Relaxed structures: Ba2ZnSb2

Biaxial strain was applied to Ba2ZnSb2 in the (001) plane. Positive strain is tensile. The atoms and the rest of the lattice relaxed, so that the only stress is the imposed one.

Ba2ZnSb2 (Ibam), relaxed in PBE (SIESTA):
{"group": "Ibam", "cell": {"a": 7.246, "b": 14.193, "c": 7.005}, "sites": [["Ba", "8j", 0.2009, 0.1359, 0], ["Sb", "8j", 0.2052, 0.3878, 0], ["Zn", "4b", 0, 0.5, 0.25]]}

Ba2ZnSb2 (Ibam), -1% biaxial strain in the (001) plane, relaxed in PBEsol (VASP):
{"group": "Ibam", "cell": {"a": 7.063, "b": 13.906, "c": 6.94}, "sites": [["Ba", "8j", 0.2053, 0.1363, 0], ["Sb", "8j", 0.2073, 0.3885, 0], ["Zn", "4b", 0, 0.5, 0.25]]}

Ba2ZnSb2 (Ibam), -1% biaxial strain in the (001) plane, relaxed in PBE (SIESTA):
{"group": "C2/c", "cell": {"a": 10.049, "b": 14.051, "c": 7.039, "beta": 134.46}, "sites": [["Ba", "8f", 0.2005, 0.1361, 0.7005], ["Sb", "8f", 0.2057, 0.3875, 0.7057], ["Zn", "4e", 0, 0.5, 0.75]]}

Ba2ZnSb2 (Ibam), -0.5% biaxial strain in the (001) plane, relaxed in PBEsol (VASP):
{"group": "Ibam", "cell": {"a": 7.098, "b": 13.976, "c": 6.925}, "sites": [["Ba", "8j", 0.2055, 0.1361, 0], ["Sb", "8j", 0.2069, 0.3887, 0], ["Zn", "4b", 0, 0.5, 0.25]]}

Ba2ZnSb2 (Ibam), -0.5% biaxial strain in the (001) plane, relaxed in PBE (SIESTA):
{"group": "C2/c", "cell": {"a": 10.062, "b": 14.122, "c": 7.021, "beta": 134.24}, "sites": [["Ba", "8f", 0.2007, 0.136, 0.7007], ["Sb", "8f", 0.2055, 0.3877, 0.7054], ["Zn", "4e", 0, 0.4999, 0.75]]}

Ba2ZnSb2 (Ibam), +0.5% biaxial strain in the (001) plane, relaxed in PBEsol (VASP):
{"group": "Ibam", "cell": {"a": 7.17, "b": 14.116, "c": 6.895}, "sites": [["Ba", "8j", 0.206, 0.1359, 0], ["Sb", "8j", 0.2063, 0.389, 0], ["Zn", "4b", 0, 0.5, 0.25]]}

Ba2ZnSb2 (Ibam), +0.5% biaxial strain in the (001) plane, relaxed in PBE (SIESTA):
{"group": "Ibam", "cell": {"a": 7.281, "b": 14.264, "c": 6.989}, "sites": [["Ba", "8j", 0.2011, 0.3643, 0.5], ["Sb", "8j", 0.205, 0.1121, 0.5], ["Zn", "4a", 0, 0, 0.25]]}

Ba2ZnSb2 (Ibam), +1% biaxial strain in the (001) plane, relaxed in PBEsol (VASP):
{"group": "Ibam", "cell": {"a": 7.205, "b": 14.186, "c": 6.881}, "sites": [["Ba", "8j", 0.2063, 0.1357, 0], ["Sb", "8j", 0.2059, 0.3892, 0], ["Zn", "4b", 0, 0.5, 0.25]]}

Ba2ZnSb2 (Ibam), +1% biaxial strain in the (001) plane, relaxed in PBE (SIESTA):
{"group": "C2/c", "cell": {"a": 10.106, "b": 14.335, "c": 6.972, "beta": 133.61}, "sites": [["Ba", "8f", 0.2012, 0.1356, 0.7012], ["Sb", "8f", 0.2047, 0.388, 0.7047], ["Zn", "4e", 0, 0.5, 0.75]]}

Ba2ZnSb2 (Ibam), +1% biaxial strain in the (001) plane, other dimensions held, relaxed in PBEsol (VASP):
{"group": "Ibam", "cell": {"a": 7.205, "b": 14.186, "c": 6.91}, "sites": [["Ba", "8j", 0.2066, 0.3643, 0.5], ["Sb", "8j", 0.2058, 0.1107, 0.5], ["Zn", "4a", 0, 0, 0.25]]}

Ba2ZnSb2 (Ibam), +1% biaxial strain in the (001) plane, other dimensions held, relaxed in PBE (SIESTA):
{"group": "Ibam", "cell": {"a": 7.317, "b": 14.335, "c": 7.005}, "sites": [["Ba", "8j", 0.2015, 0.1356, 0], ["Sb", "8j", 0.2046, 0.3881, 0], ["Zn", "4b", 0, 0.5, 0.25]]}
